Relaxed structures: NbWSi4

Biaxial strain was applied to NbWSi4 in the (100) plane. Positive strain is tensile. Indices refer to the conventional cell of the ordered crystal (C2/m). On the tetragonal axes of the simpler crystal in which Nb and W aren't told apart, (100) is of the type {001}. The atoms and the rest of the lattice relaxed, so that the only stress is the imposed one.

NbWSi4 (C2/m), +0.75% biaxial strain in the (100) plane, relaxed in PBE (VASP):
{"group": "C2/m", "cell": {"a": 8.653, "b": 3.281, "c": 6.566, "beta": 112.18}, "sites": [["Nb", "2c", 0, 0, 0.5], ["Si", "4i", 0.1657, 0.5, 0.3284], ["Si", "4i", 0.1661, 0.5, 0.8361], ["W", "2a", 0, 0, 0]]}

NbWSi4 (C2/m), +1.5% biaxial strain in the (100) plane, relaxed in PBE (VASP):
{"group": "C2/m", "cell": {"a": 8.641, "b": 3.305, "c": 6.614, "beta": 112.37}, "sites": [["Nb", "2c", 0, 0, 0.5], ["Si", "4i", 0.1652, 0.5, 0.3279], ["Si", "4i", 0.1659, 0.5, 0.8361], ["W", "2a", 0, 0, 0]]}

NbWSi4 (C2/m), +2.25% biaxial strain in the (100) plane, relaxed in PBE (VASP):
{"group": "C2/m", "cell": {"a": 8.631, "b": 3.33, "c": 6.663, "beta": 112.57}, "sites": [["Nb", "2c", 0, 0, 0.5], ["Si", "4i", 0.1647, 0.5, 0.3273], ["Si", "4i", 0.1656, 0.5, 0.8361], ["W", "2a", 0, 0, 0]]}

NbWSi4 (C2/m), +2.25% biaxial strain in the (100) plane, other dimensions held, relaxed in PBE (VASP):
{"group": "C2/m", "cell": {"a": 8.694, "b": 3.33, "c": 6.663, "beta": 112.42}, "sites": [["Nb", "2c", 0, 0, 0.5], ["Si", "4i", 0.1648, 0.5, 0.3273], ["Si", "4i", 0.1655, 0.5, 0.8361], ["W", "2a", 0, 0, 0]]}
